Monoclinic CrAsS4 from first principles

This crystal was built from CrPS4 (C2) by replacing P by As.

We optimised the atoms and lattice with plane-wave r2SCAN+rVV10 in our DFT code, keeping the symmetry. We then ran the hybrid HSE06 (VASP) on the result. For comparison we relaxed it with rVV10 (our DFT code).

Computing times, on virtual CPUs of a shared AMD EPYC server
Method | k-points | One run
r2SCAN+rVV10 (our DFT code) | 4×4×4 | 51 s on 2 CPUs
r2SCAN+rVV10 (VASP) | 4×4×4 | not given
rVV10 (our DFT code) | 4×4×4 | 61 s on 1 CPU
HSE06 (VASP) | 3×3×3 | not given
PBEsol+DMFT (w2dynamics) | 6×6×6 | not given
One run is the wall time to compute the 12-atom cell from scratch, at fixed geometry with those k-points, plus any analysis of its bands, orbitals and charges, which differs between methods. DMFT's k-points and times are for primitive cells, which can have fewer atoms, and one run covers its bands and all the iterations of its loop.

The formation energy's elemental references include the S8 molecule. Bulk CrAsS4 was computed with parallel spins. At its relaxed geometry under rVV10, the lower of two antiparallel starts ends within 15 meV per magnetic atom, so the true order is left open.

Property | r2SCAN+rVV10 | HSE06 | rVV10
Band gap (eV) | 0.64 | 1.47 | 0.00
Formation energy (eV/atom) | −0.523 | n/a | −0.384
Spin moment per atom (μB) | 0.50 | 0.50 | 0.49
Volume per atom (Å³) | 21.00 | n/a | 21.31
Bulk modulus (GPa) | 33 | n/a | 35

In r2SCAN+rVV10 the valence edge is mainly S p; the conduction edge is mainly S p and Cr d. Dynamical mean-field theory (PBEsol+DMFT in w2dynamics; U = 4.5 eV and J = 0.7 eV on Cr d; a static U of 2 eV on As p and 3 eV on S p) describes the paramagnet at 600 K. Such results depend on U and J, and a gap is typically 0.6 eV off. The paramagnet is an insulator, whose states are 36% Cr d just below the gap and 56% just above. It has a gap of about 1.1 eV and unscreened d moments of up to 3.1 μB.

At 0 K, rVV10 finds no imaginary vibration at the zone centre.

The crystal is monoclinic (C2/m). Its primitive cell in extended XYZ format, in Å:
12
Lattice="5.6456 -3.6319 0.0487 5.6456 3.6319 0.0487 -0.1502 0 6.1423" pbc="T T T"
As 7.87 -1.828 5.228
As 3.271 -1.828 1.011
S 6.696 1.804 1.272
S 4.445 1.804 4.967
S 6.963 -1.828 1.044
S 4.178 -1.828 5.196
S 7.059 -0.029 4.381
S 4.082 -0.029 1.859
S 1.414 0.004 4.332
S 9.727 0.004 1.908
Cr 5.646 -3.622 0.049
Cr 5.646 -0.035 0.049

Cr has 6 S at 2.39 to 2.45 Å; As has 4 S at 2.15 to 2.23 Å.